Relaxed structures: LiAlSe2

One point defect at a time was put into LiAlSe2: Al vacancy; Se vacancy. The perfect cell has 28 atoms. Its lattice was held, and the atoms relaxed.

A neutral Al vacancy in LiAlSe2 (R-3m), 28-atom cell, relaxed in LDA (GPAW):
{"group": "R-3", "cell": {"a": 9.621, "c": 18.724}, "sites": [["Al", "18f", 0.0519, 0.8061, 0.6664], ["Li", "3b", 0, 0, 0.5], ["Li", "18f", 0.0449, 0.8137, 0.1645], ["Se", "6c", 0, 0, 0.258], ["Se", "18f", 0.0496, 0.8117, 0.4103], ["Se", "18f", 0.0503, 0.8039, 0.9216]]}

A neutral Se vacancy in LiAlSe2 (R-3m), 28-atom cell, relaxed in LDA (GPAW):
27
Lattice="-5.1127 -1.8182 6.3533 1.1843 5.4546 6.2173 -4.3328 3.6364 -6.1493" pbc="T T T"
Al -4.87 2.418 -2.471
Li -3.007 1.716 0.145
Li -6.304 3.628 0.187
Li -3.156 5.551 0.165
Se -2.022 3.668 1.725
Se -5.225 5.317 1.718
Se -1.958 -0.05 1.798
Se -5.096 1.772 1.823
Se -2.016 7.273 1.797
Se -8.349 3.568 1.95
Al -0.99 1.85 3.097
Al -4.038 -0.036 3.248
Al -7.158 1.776 3.243
Al -4.111 3.687 3.188
Al -0.944 5.446 3.191
Al -7.157 5.437 3.263
Se -2.969 1.828 4.634
Se 0.174 3.571 4.555
Se -6.163 0 4.736
Se -6.193 3.578 4.721
Se -3.013 5.483 4.656
Se -6.087 7.268 4.722
Li -1.868 3.631 6.34
Li -5.036 1.826 6.386
Li -5.062 5.433 6.407
Li -8.15 7.23 6.438
Se -3.977 3.613 8.077
